Crystal record: MgZrTiO5 (C2/m)

The starting structure is that of MgTi2O5 (Cmcm), with 1/2 of the Ti replaced by Zr in one ordered arrangement.

How was it computed?
r2SCAN: meta-GGA DFT (VASP), gave the structure
HSE06: hybrid DFT (Quantum ESPRESSO), at the r2SCAN geometry
PBEsol: plane-wave DFT (VASP), relaxed for itself

Computing times, on virtual CPUs of a shared Intel Xeon server
Method | k-points | One run
r2SCAN (VASP) | 7×7×3 | not given
r2SCAN (GPAW) | 7×7×3 | 26 min on 8 CPUs
PBEsol (VASP) | 7×7×3 | not given
LAK (VASP) | 7×7×3 | not given
rMS-RPBEl (VASP) | 7×7×3 | not given
HSE06 (Quantum ESPRESSO) | 4×4×2 | not given
HSEsol (VASP) | 4×4×2 | not given
One run is the wall time to compute the 16-atom cell from scratch, at fixed geometry with those k-points, plus any analysis of its bands, orbitals and charges, which differs between methods.

Where are the atoms?
The crystal is monoclinic (C2/m). Its primitive cell in POSCAR format:
MgZrTiO5
1.0
5.0305 -1.9352 -0.0976
5.0305 1.9352 -0.0976
-0.2009 0 10.2069
O Mg Ti Zr
10 2 2 2
Direct
0.311 0.311 0.9426
0.689 0.689 0.0574
0.6939 0.6939 0.4255
0.3061 0.3061 0.5745
0.0391 0.0391 0.8881
0.9609 0.9609 0.1119
0.7745 0.7745 0.764
0.2255 0.2255 0.236
0.0567 0.0567 0.6151
0.9433 0.9433 0.3849
0.1907 0.1907 0.7619
0.8093 0.8093 0.2381
0.8643 0.8643 0.9386
0.1357 0.1357 0.0614
0.8659 0.8659 0.5759
0.1341 0.1341 0.4241

What is known of its stability?
At 0 K, PBEsol finds no imaginary vibration at the zone centre, though the machine-learned potential SevenNet-l3i5 finds it unstable against strain.

What does the calculation predict?
Property | r2SCAN | HSE06 | PBEsol
Band gap (eV) | 3.44 | 4.67 | 3.00
Formation energy (eV/atom) | −3.417 | n/a | −3.198
Volume per atom (Å³) | 12.42 | n/a | 12.34
Bulk modulus (GPa) | n/a | n/a | 158
Shear modulus (GPa) | n/a | n/a | 61

In r2SCAN the gap is nearly direct; the valence edge is mainly O p; the conduction edge is mainly Ti d.